Triclinic Cs3Te2Se2 from first principles

The starting structure is a calculated one from the Alexandria database (agm005557237).

Method
GPAW relaxed the cell in PBEsol, with GPAW's PBE PAW data sets, plane waves to 450 eV, Gaussian smearing of 0.1 eV. That geometry also served for the hybrid HSE06 (VASP).

Computing times, on virtual CPUs of a shared Intel Xeon server
Method | k-points | One run
PBEsol (GPAW) | 8×6×4 | 2.4 min on 4 CPUs
OFR2 (VASP) | 8×6×4 | not given
r2SCAN (GPAW) | 8×6×4 | 3 min on 8 CPUs
HSE06 (VASP) | 8×6×4 | not given
One run is the wall time to compute the 7-atom cell from scratch, at fixed geometry with those k-points, plus any analysis of its bands, orbitals and charges, which differs between methods. HSE06 (VASP) takes its exact exchange from every second k-point along each axis.

HSE06 tends to make a metal's bands too wide and its moments too large, so a GGA is often nearer to measurement. The density of states is a broadened average over interpolated bands, and can be 20% or more from the value at the Fermi level itself.

Structure
The crystal is triclinic (P-1). Its primitive cell in fractional coordinates:
a, b, c = 5.088, 6.416, 9.906 Å; α, β, γ = 89.32°, 83.16°, 76.92°
Se 0.2903 0.4514 0.9665
Se 0.7097 0.5486 0.0335
Te 0.2382 0.981 0.5637
Te 0.7618 0.019 0.4363
Cs 0 0 0
Cs 0.221 0.4787 0.3125
Cs 0.779 0.5213 0.6875

Properties
Formation energy (eV/atom): PBEsol gives −0.784
Volume per atom (Å³): PBEsol gives 44.68
Density of states at E_F (states/eV per atom): PBEsol gives 0.22, HSE06 gives 0.08

It has no band gap in PBEsol, and the states at the Fermi level are mainly Se p and Te p. It has none in HSE06 either. r2SCAN in the program VASP has no result, as its relaxation didn't settle in 14 steps. The machine-learned potential MACE-MPA-0 has no result, as it relaxes the parent to another structure.